Relaxed structures: Hg2SnSiP4

The Sn and Hg atoms of Hg2SnSiP4 were arranged in different patterns on the sites that they share. All patterns used one cell of 16 atoms with 6 of these sites, and the atoms and the lattice relaxed.

Hg2SnSiP4 (C2), relaxed in r2SCAN (VASP):
{"group": "C2", "cell": {"a": 8.178, "b": 11.11, "c": 5.784, "beta": 134.98}, "sites": [["Hg", "2a", 0, 0.0001, 0], ["Hg", "2b", 0, 0.2503, 0.5], ["P", "4c", 0.2242, 0.6338, 0.9531], ["P", "4c", 0.2286, 0.8661, 0.5044], ["Si", "2b", 0, 0.7498, 0.5], ["Sn", "2a", 0, 0.4999, 0]]}

Hg2SnSiP4 (C2), relaxed in PBEsol (Quantum ESPRESSO):
{"group": "C2", "cell": {"a": 8.117, "b": 11.096, "c": 5.741, "beta": 134.98}, "sites": [["Hg", "2a", 0, 0.0001, 0], ["Hg", "2b", 0, 0.2504, 0.5], ["P", "4c", 0.2287, 0.8659, 0.5], ["P", "4c", 0.2288, 0.634, 0.9579], ["Si", "2b", 0, 0.7498, 0.5], ["Sn", "2a", 0, 0.4999, 0]]}

Hg2SnSiP4 (Fmm2), relaxed in r2SCAN (VASP):
{"group": "Fmm2", "cell": {"a": 7.938, "b": 7.94, "c": 11.784}, "sites": [["Hg", "8b", 0.25, 0.25, 0], ["P", "8c", 0, 0.228, 0.1335], ["P", "8d", 0.2278, 0, 0.3665], ["Si", "4a", 0, 0, 0.2499], ["Sn", "4a", 0, 0, 0.7501]]}

Hg2SnSiP4 (Fmm2), relaxed in PBEsol (Quantum ESPRESSO):
{"group": "Fmm2", "cell": {"a": 7.932, "b": 7.941, "c": 11.631}, "sites": [["Hg", "8b", 0.25, 0.25, 0.4999], ["P", "8c", 0, 0.2279, 0.1315], ["P", "8d", 0.2277, 0, 0.3686], ["Si", "4a", 0, 0, 0.2499], ["Sn", "4a", 0, 0, 0.7501]]}

Hg2SnSiP4 (Ama2), relaxed in PBEsol (Quantum ESPRESSO):
{"group": "Ama2", "cell": {"a": 8.129, "b": 8.102, "c": 11.167}, "sites": [["Hg", "4a", 0, 0, 0.992], ["Hg", "4b", 0.25, 0.2351, 0.7479], ["P", "4b", 0.25, 0.0185, 0.3634], ["P", "4b", 0.25, 0.4773, 0.3696], ["P", "8c", 0.022, 0.241, 0.1341], ["Si", "4b", 0.25, 0.2621, 0.2507], ["Sn", "4a", 0, 0, 0.5081]]}

Hg2SnSiP4 (Aem2), relaxed in PBEsol (Quantum ESPRESSO):
{"group": "Aem2", "cell": {"a": 8.106, "b": 8.112, "c": 11.187}, "sites": [["Hg", "4b", 0.5, 0, 0.0078], ["Hg", "4c", 0.2636, 0.25, 0.7529], ["P", "4c", 0.0142, 0.25, 0.1325], ["P", "4c", 0.4728, 0.25, 0.1354], ["P", "8d", 0.2545, 0.0222, 0.3654], ["Si", "4c", 0.2482, 0.25, 0.2486], ["Sn", "4a", 0, 0, 0.4919]]}

Hg2SnSiP4 (Aem2), relaxed in rVV10 (VASP):
{"group": "Aem2", "cell": {"a": 8.316, "b": 8.301, "c": 11.366}, "sites": [["Hg", "4b", 0.5, 0, 0.008], ["Hg", "4c", 0.269, 0.25, 0.7542], ["P", "4c", 0.0148, 0.25, 0.1316], ["P", "4c", 0.4666, 0.25, 0.1365], ["P", "8d", 0.2516, 0.0259, 0.3649], ["Si", "4c", 0.2446, 0.25, 0.248], ["Sn", "4a", 0, 0, 0.4917]]}
